Triclinic BaSrCu2O3 from first principles

This crystal was derived from Ba2Cu2O3 (C2/m) by replacing 50% of the Ba by Sr in an ordered pattern.

Method
The geometry is from HSE06 (VASP, 520 eV cutoff) under symmetry constraints. Values from r2SCAN (VASP) and the machine-learned potential MACE-MPA-0+D3(BJ) follow a separate relaxation.

Computing times, on virtual CPUs of a shared Intel Xeon server
Method | k-points | One run
HSE06 (VASP) | 2×2×2 | 6.4 min on 12 CPUs
r2SCAN (VASP) | 4×4×4 | 4.4 min on 16 CPUs
r2SCANh (VASP) | 2×2×2 | 3.6 min on 12 CPUs
MACE-MPA-0+D3(BJ) | n/a | under 1 s on 1 CPU
One run is the wall time to compute the 14-atom cell from scratch, at fixed geometry with those k-points, plus any analysis of its bands, orbitals and charges, which differs between methods. Semilocal runs correct the energies, forces and stresses of HSE06 (VASP) for a coarse k-mesh, and a single run's time leaves them out.

The HSE06 k-mesh is coarse, which can put its gap about 0.1 eV off.

Structure
The crystal is triclinic (P-1). Its primitive cell in POSCAR format:
BaSrCu2O3
1.0
-1.3596 3.9408 5.4573
-1.3536 -3.9473 5.4636
6.5336 -1.9769 -0.1426
O Cu Sr Ba
6 4 2 2
Direct
0 0 0
0.5 0.5 0
0.3952 0.2024 0.3481
0.8641 0.7183 0.3339
0.6048 0.7976 0.6519
0.1359 0.2817 0.6661
0.4453 0.3495 0.175
0.931 0.8567 0.1686
0.5547 0.6505 0.825
0.069 0.1433 0.8314
0.5309 0.1595 0.7287
0.4691 0.8405 0.2713
0.0318 0.6684 0.7336
0.9682 0.3316 0.2664

Stability
At 0 K, MACE-MPA-0+D3(BJ) finds it unstable, with imaginary vibration at the zone centre (down to 48i cm⁻¹). Its HSE06 energy of mixing from Ba2Cu2O3 and Sr2Cu2O3 in the C2/m structure is +10 meV/atom.

Properties
Band gap (eV): HSE06 gives 3.42, r2SCAN gives 2.05
Formation energy (eV/atom): HSE06 gives −1.783, r2SCAN gives −1.868, MACE-MPA-0+D3(BJ) gives −1.772
Volume per atom (Å³): HSE06 gives 19.99, r2SCAN gives 19.77, MACE-MPA-0+D3(BJ) gives 19.70
Bulk modulus (GPa): MACE-MPA-0+D3(BJ) gives 50

In HSE06 the gap is indirect; the valence edge is mainly Cu d and O p. The force field rigid-ion Morse has no result, as it relaxes the crystal to another structure.